Relaxed structures: MoNi2

Biaxial strain was applied to MoNi2 in the (001) plane. Positive strain is tensile. Indices refer to the conventional cell of the ordered crystal (Immm). On the cubic axes of the simpler crystal in which Ni and Mo aren't told apart, (001) is of the type {110}. The atoms and the rest of the lattice relaxed, so that the only stress is the imposed one.

MoNi2 (Immm), -1% biaxial strain in the (001) plane, relaxed in PBEsol (VASP):
{"group": "Immm", "cell": {"a": 2.564, "b": 3.577, "c": 7.677}, "sites": [["Mo", "2a", 0, 0, 0], ["Ni", "4i", 0, 0, 0.3302]]}

MoNi2 (Immm), +1% biaxial strain in the (001) plane, relaxed in PBEsol (VASP):
{"group": "Immm", "cell": {"a": 2.616, "b": 3.65, "c": 7.562}, "sites": [["Mo", "2a", 0, 0, 0], ["Ni", "4i", 0, 0, 0.3311]]}

MoNi2 (Immm), +2% biaxial strain in the (001) plane, relaxed in PBEsol (VASP):
{"group": "Immm", "cell": {"a": 2.642, "b": 3.686, "c": 7.514}, "sites": [["Mo", "2a", 0, 0, 0], ["Ni", "4i", 0, 0, 0.3314]]}

MoNi2 (Immm), +2% biaxial strain in the (001) plane, other dimensions held, relaxed in PBEsol (VASP):
{"group": "Immm", "cell": {"a": 2.642, "b": 3.686, "c": 7.616}, "sites": [["Mo", "2a", 0, 0, 0], ["Ni", "4i", 0, 0, 0.3314]]}
